Relaxed structures: CaF2

In CaF2, a fraction x of the Ca atoms was replaced by Hg. Every composition used one cell of 12 atoms with 4 of these sites, and the atoms and the lattice relaxed.

CaF2 (Fm-3m), relaxed in mBEEF (VASP):
{"group": "Fm-3m", "cell": {"a": 5.519}, "sites": [["Ca", "4a", 0, 0, 0], ["F", "8c", 0.25, 0.25, 0.25]]}

Ca3HgF8 (Pm-3m), relaxed in PBEsol (VASP):
{"group": "Pm-3m", "cell": {"a": 5.463}, "sites": [["Ca", "3c", 0, 0.5, 0.5], ["F", "8g", 0.2537, 0.2537, 0.2537], ["Hg", "1a", 0, 0, 0]]}

Ca3HgF8 (Pm-3m), relaxed in mBEEF (VASP):
{"group": "Pm-3m", "cell": {"a": 5.546}, "sites": [["Ca", "3c", 0, 0.5, 0.5], ["F", "8g", 0.2531, 0.2531, 0.2531], ["Hg", "1a", 0, 0, 0]]}

CaHgF4 (P4/mmm), relaxed in r2SCAN (VASP):
{"group": "P4/mmm", "cell": {"a": 3.894, "c": 5.525}, "sites": [["Ca", "1d", 0.5, 0.5, 0.5], ["F", "4i", 0, 0.5, 0.2568], ["Hg", "1a", 0, 0, 0]]}

CaHgF4 (P4/mmm), relaxed in mBEEF (VASP):
{"group": "P4/mmm", "cell": {"a": 3.937, "c": 5.576}, "sites": [["Ca", "1d", 0.5, 0.5, 0.5], ["F", "4i", 0, 0.5, 0.2562], ["Hg", "1a", 0, 0, 0]]}

CaHg3F8 (Pm-3m), relaxed in PBEsol (VASP):
{"group": "Pm-3m", "cell": {"a": 5.523}, "sites": [["Ca", "1b", 0.5, 0.5, 0.5], ["F", "8g", 0.2538, 0.2538, 0.2538], ["Hg", "3d", 0, 0, 0.5]]}

CaHg3F8 (Pm-3m), relaxed in mBEEF (VASP):
{"group": "Pm-3m", "cell": {"a": 5.593}, "sites": [["Ca", "1b", 0.5, 0.5, 0.5], ["F", "8g", 0.2531, 0.2531, 0.2531], ["Hg", "3d", 0, 0, 0.5]]}

HgF2 (Fm-3m), relaxed in mBEEF (VASP):
{"group": "Fm-3m", "cell": {"a": 5.615}, "sites": [["F", "8c", 0.25, 0.25, 0.25], ["Hg", "4a", 0, 0, 0]]}
